Relaxed structures: WMoSSe3

The amount of Nb in WMoSSe3 was varied, by putting it in place of one W atom (next to 6 Se) in cells of 36 and 24 atoms. In each cell the atoms and the lattice relaxed.

WMoSSe3 (P3m1), relaxed in rev-vdW-DF2 (CP2K):
{"group": "P3m1", "cell": {"a": 3.282, "c": 26.054}, "sites": [["Mo", "1a", 0, 0, 0.3674], ["Mo", "1b", "1/3", "2/3", 0.6221], ["S", "1a", 0, 0, 0.1921], ["S", "1b", "1/3", "2/3", 0.3087], ["Se", "1a", 0, 0, 0.0678], ["Se", "1a", 0, 0, 0.5569], ["Se", "1a", 0, 0, 0.6873], ["Se", "1b", "1/3", "2/3", 0.4331], ["Se", "1b", "1/3", "2/3", 0.8118], ["Se", "1b", "1/3", "2/3", 0.9424], ["W", "1a", 0, 0, 0.8771], ["W", "1b", "1/3", "2/3", 0.1334]]}

Nb substituting for W (next to 6 Se) in WMoSSe3 (P3m1), 16.7% Nb, spin-polarized, relaxed in PBE+D3(BJ) (GPAW):
{"group": "P31m", "cell": {"a": 5.644, "c": 24.997}, "sites": [["Mo", "1a", 0, 0, 0.3682], ["Mo", "2b", "1/3", "2/3", 0.3682], ["Mo", "3c", 0, 0.3333, 0.6236], ["Nb", "1a", 0, 0, 0.8765], ["S", "1a", 0, 0, 0.1926], ["S", "2b", "1/3", "2/3", 0.1926], ["S", "3c", 0, 0.3333, 0.3077], ["Se", "1a", 0, 0, 0.0635], ["Se", "1a", 0, 0, 0.5564], ["Se", "1a", 0, 0, 0.6908], ["Se", "2b", "1/3", "2/3", 0.0636], ["Se", "2b", "1/3", "2/3", 0.5564], ["Se", "2b", "1/3", "2/3", 0.6908], ["Se", "3c", 0, 0.3333, 0.436], ["Se", "3c", 0, 0.338, 0.8085], ["Se", "3c", 0, 0.3381, 0.9445], ["W", "2b", "1/3", "2/3", 0.8764], ["W", "3c", 0, 0.3333, 0.1317]]}

Nb substituting for W (next to 6 Se) in WMoSSe3 (P3m1), 25% Nb, relaxed in PBE+D3(BJ) (GPAW):
24
Lattice="-3.2601 0 0 1.63 -2.8233 0 0 0 50.15" pbc="T T T"
Se 0 0 1.633
W 0 -1.882 3.335
S 0 0 4.859
S 0 -1.882 7.738
Mo 0 0 9.25
Se 0 -1.882 10.943
Se 0 0 13.947
Mo 0 -1.882 15.625
Se 0 0 17.306
Se 0 -1.882 20.239
Nb 0 0 21.977
Se 0 -1.882 23.718
Se 0 0 26.681
W 0 -1.882 28.385
S 0 0 29.906
S 0 -1.882 32.774
Mo 0 0 34.289
Se 0 -1.882 35.98
Se 0 0 38.994
Mo 0 -1.882 40.675
Se 0 0 42.354
Se 0 -1.882 45.371
W 0 0 47.064
Se 0 -1.882 48.755

Nb substituting for W (next to 6 Se) in WMoSSe3 (P3m1), 25% Nb, relaxed in rev-vdW-DF2 (CP2K):
24
Lattice="-3.3006 0 0 1.6503 -2.8584 0 0 0 51.871" pbc="T T T"
Se 0 0 1.764
W 0 -1.906 3.469
S 0 0 4.99
S 0 -1.906 8.009
Mo 0 0 9.532
Se 0 -1.906 11.238
Se 0 0 14.457
Mo 0 -1.906 16.149
Se 0 0 17.842
Se 0 -1.906 20.989
Nb 0 0 22.742
Se 0 -1.906 24.499
Se 0 0 27.694
W 0 -1.906 29.402
S 0 0 30.919
S 0 -1.906 33.918
Mo 0 0 35.441
Se 0 -1.906 37.146
Se 0 0 40.372
Mo 0 -1.906 42.065
Se 0 0 43.758
Se 0 -1.906 46.992
W 0 0 48.686
Se 0 -1.906 50.38
